W3Ru2C2N3 (Cm)

This crystal was built from W3Mo2C2N3 (Cm; itself made from WN by substitution) by replacing Mo by Ru.

How was it computed?
We optimised the atoms and lattice with plane-wave PBEsol in Quantum ESPRESSO, keeping the symmetry. For comparison we relaxed it with the machine-learned potential PET-MAD-S 1.6 and PBE (VASP).

Computing times, on virtual CPUs of a shared server
Method | k-points | One run
PBEsol (Quantum ESPRESSO) | 11×11×3 | 4.7 min on 8 CPUs
PBE (VASP) | 11×11×3 | not given
rSCAN (VASP) | 11×11×3 | not given
PET-MAD-S 1.6 | n/a | under 1 s on 1 CPU
One run is the wall time to compute the 10-atom cell from scratch, at fixed geometry with those k-points, plus any analysis of its bands, orbitals and charges, which differs between methods.

The density of states is a broadened average over interpolated bands, and can be 20% or more from the value at the Fermi level itself. The formation energy's elemental references include diamond-cubic C. The k-mesh alone can make changes of about 3% in the density of states, so its trend here is hardly resolved.

What does the calculation predict?
Formation energy (eV/atom): PBEsol gives −0.065, PET-MAD-S 1.6 gives 0.006, PBE gives 0.038
Volume per atom (Å³): PBEsol gives 10.34, PET-MAD-S 1.6 gives 10.49, PBE gives 10.63
Bulk modulus (GPa): PET-MAD-S 1.6 gives 280
Density of states within 0.4 eV of E_F (states/eV per atom): PBEsol gives 0.38, PBE gives 0.39

It has no band gap in PBEsol, and the states at the Fermi level are mainly Ru d and W d.

What is known of its stability?
At 0 K, PET-MAD-S 1.6 finds no imaginary vibration in a supercell of 40 atoms.

Where are the atoms?
The crystal is monoclinic (Cm). Its primitive cell in extended XYZ format, in Å:
10
Lattice="-3.5662 -1.4329 0.0774 -3.5662 1.4329 0.0774 3.355 0 -10.1891" pbc="T T T"
C -2.121 0 -2.509
C -2.668 0 -8.732
N -4.085 0 -0.411
N 0.103 0 -5.11
N -4.627 0 -6.984
Ru -4.18 0 -2.809
Ru -2.118 0 -4.672
W -6.124 0 -0.846
W 0.406 0 -7.155
W 2.402 0 -9.168